Crystal record: BaCo9As3P2 (P63/mmc)

The starting structure is that of BaNi9P5 (P63/mmc), with Ni replaced by Co, and the P on one of its sites replaced by As.

Method
VASP relaxed the atoms and the lattice in PBE, with PBE PAW potentials (P, Co, As, Ba_sv_GW), a 520 eV cutoff, Gaussian smearing of 0.1 eV and 5×5×3 k-points along the computed cell's own vectors. The spins are collinear and spin–orbit coupling is left out, so no moment has an orbital part. An atom's moment is the part within a sphere round it, so the atoms' moments needn't add up to the cell's.

Computing times, on virtual CPUs of a shared server
Method | k-points | Work | Runs | Total CPU time
PBE (VASP) | 5×5×3 | 1 cell of 30 atoms, relaxed | 2 | 2.2 h
A total includes any relaxation, mostly from another method's geometry, and further runs for band edges, spin states, other properties or references, whose cells and meshes can differ.

The PBE formation energy is against the pure elements, each relaxed by the same method, and has no fitted corrections. In a test on known compounds, such values lay typically 0.05 eV per atom from measured enthalpies, and over 0.18 in one case of ten. It doesn't show whether the crystal is stable against other compounds.

Structure
The crystal is hexagonal (P63/mmc). Its 30-atom cell in POSCAR format:
BaCo9As3P2
1.0
6.8498 0 0
-3.4249 5.9321 0
0 0 10.1947
P Co As Ba
4 18 6 2
Direct
0.6667 0.3333 0.9355
0.3333 0.6667 0.4355
0.3333 0.6667 0.0645
0.6667 0.3333 0.5645
0.9239 0.4619 0.3895
0.4619 0.5381 0.6105
0.0761 0.5381 0.6105
0.5381 0.4619 0.1105
0.4237 0.2118 0.75
0.2118 0.4237 0.25
0.2118 0.7882 0.25
0.7882 0.2118 0.75
0.7882 0.5763 0.75
0.5763 0.7882 0.25
0.9239 0.4619 0.1105
0.4619 0.9239 0.8895
0.4619 0.5381 0.8895
0.5381 0.4619 0.3895
0.5381 0.0761 0.3895
0.0761 0.5381 0.8895
0.4619 0.9239 0.6105
0.5381 0.0761 0.1105
0.3298 0.1649 0.25
0.1649 0.3298 0.75
0.8351 0.6702 0.25
0.6702 0.8351 0.75
0.1649 0.8351 0.75
0.8351 0.1649 0.25
0 0 0
0 0 0.5

Spin moments in μB, in the same order of atoms:
PBE: 0.00 0.00 0.00 0.00 0.00 0.00 0.00 0.00 0.00 0.00 0.00 0.00 0.00 0.00 0.00 0.00 0.00 0.00 0.00 0.00 0.00 0.00 0.00 0.00 0.00 0.00 0.00 0.00 0.00 0.00

Results
Net spin moment of the 30-atom cell: PBE gives 0.00 μB
Formation energy: PBE gives −0.397 eV/atom
Volume: PBE gives 13.81 Å³ per atom

In PBE the state given has no atom with a moment of 0.1 μB or more, and no gap or one of under 0.1 eV. Its spins started with sizes of 2.5 μB on Co. The crystal was relaxed from a start with parallel spins. No antiparallel start was tried, and one might keep its moments. The relaxation kept the symmetry of the atoms and their starting spins. Any distortions of under 0.02 Å were then averaged out.